Relaxed structures: GeSb4Te7

Shear strain was applied to GeSb4Te7 between [11-20] and [1-100]. The strain is the decrease of the right angle between them, in hundredths of a radian. Only the atoms relaxed in the strained cells.

GeSb4Te7 (P-3m1), relaxed in r2SCAN+rVV10 (VASP):
{"group": "P-3m1", "cell": {"a": 4.275, "c": 24.095}, "sites": [["Ge", "1a", 0, 0, 0], ["Sb", "2d", "1/3", "2/3", 0.1526], ["Sb", "2d", "1/3", "2/3", 0.4178], ["Te", "1b", 0, 0, 0.5], ["Te", "2c", 0, 0, 0.2232], ["Te", "2d", "1/3", "2/3", 0.6532], ["Te", "2d", "1/3", "2/3", 0.9305]]}

GeSb4Te7 (P-3m1), +2.25% shear strain between [11-20] and [1-100], relaxed in r2SCAN+rVV10 (VASP):
{"group": "P-1", "cell": {"a": 4.233, "b": 4.275, "c": 24.102, "alpha": 90.0, "beta": 90.0, "gamma": 119.03}, "sites": [["Ge", "1a", 0, 0, 0], ["Sb", "2i", 0.3333, 0.6619, 0.5822], ["Sb", "2i", 0.3337, 0.6746, 0.8474], ["Te", "1b", 0, 0, 0.5], ["Te", "2i", 0.0001, 0.0097, 0.7768], ["Te", "2i", 0.3333, 0.6739, 0.3468], ["Te", "2i", 0.3333, 0.6643, 0.0695]]}

GeSb4Te7 (P-3m1), +2.25% shear strain between [11-20] and [1-100], relaxed in rev-vdW-DF2 (Quantum ESPRESSO):
{"group": "P-1", "cell": {"a": 4.268, "b": 4.31, "c": 23.597, "alpha": 90.0, "beta": 90.0, "gamma": 119.03}, "sites": [["Ge", "1a", 0, 0, 0], ["Sb", "2i", 0.3333, 0.6637, 0.5842], ["Sb", "2i", 0.3335, 0.6712, 0.8439], ["Te", "1b", 0, 0, 0.5], ["Te", "2i", 0.0001, 0.0064, 0.771], ["Te", "2i", 0.3333, 0.6719, 0.3427], ["Te", "2i", 0.3333, 0.6655, 0.0712]]}

GeSb4Te7 (P-3m1), +4.5% shear strain between [11-20] and [1-100], relaxed in r2SCAN+rVV10 (VASP):
{"group": "P-1", "cell": {"a": 4.191, "b": 4.276, "c": 24.102, "alpha": 90.0, "beta": 90.0, "gamma": 118.05}, "sites": [["Ge", "1a", 0, 0, 0], ["Sb", "2i", 0.3329, 0.6571, 0.5822], ["Sb", "2i", 0.3346, 0.6824, 0.8474], ["Te", "1b", 0, 0, 0.5], ["Te", "2i", 0.0002, 0.0189, 0.7768], ["Te", "2i", 0.3332, 0.681, 0.3469], ["Te", "2i", 0.3333, 0.6621, 0.0695]]}

GeSb4Te7 (P-3m1), +4.5% shear strain between [11-20] and [1-100], relaxed in rev-vdW-DF2 (Quantum ESPRESSO):
{"group": "P-1", "cell": {"a": 4.226, "b": 4.311, "c": 23.597, "alpha": 90.0, "beta": 90.0, "gamma": 118.05}, "sites": [["Ge", "1a", 0, 0, 0], ["Sb", "2i", 0.3329, 0.6602, 0.5841], ["Sb", "2i", 0.3342, 0.6762, 0.844], ["Te", "1b", 0, 0, 0.5], ["Te", "2i", 0.0003, 0.0134, 0.7712], ["Te", "2i", 0.3334, 0.6642, 0.0711], ["Te", "2i", 0.3334, 0.6777, 0.3428]]}

GeSb4Te7 (P-3m1), +6.75% shear strain between [11-20] and [1-100], relaxed in r2SCAN+rVV10 (VASP):
{"group": "P-1", "cell": {"a": 4.15, "b": 4.277, "c": 24.102, "alpha": 90.0, "beta": 90.0, "gamma": 117.07}, "sites": [["Ge", "1a", 0, 0, 0], ["Sb", "2i", 0.3323, 0.6518, 0.5821], ["Sb", "2i", 0.3364, 0.6911, 0.8475], ["Te", "1b", 0, 0, 0.5], ["Te", "2i", 0.0006, 0.0287, 0.777], ["Te", "2i", 0.3331, 0.6885, 0.3471], ["Te", "2i", 0.3333, 0.6598, 0.0694]]}

GeSb4Te7 (P-3m1), +6.75% shear strain between [11-20] and [1-100], relaxed in rev-vdW-DF2 (Quantum ESPRESSO):
{"group": "P-1", "cell": {"a": 4.184, "b": 4.312, "c": 23.597, "alpha": 90.0, "beta": 90.0, "gamma": 117.07}, "sites": [["Ge", "1a", 0, 0, 0], ["Sb", "2i", 0.3323, 0.6566, 0.584], ["Sb", "2i", 0.3355, 0.6822, 0.8441], ["Te", "1b", 0, 0, 0.5], ["Te", "2i", 0.0007, 0.0208, 0.7714], ["Te", "2i", 0.3334, 0.6626, 0.0711], ["Te", "2i", 0.3335, 0.6835, 0.343]]}
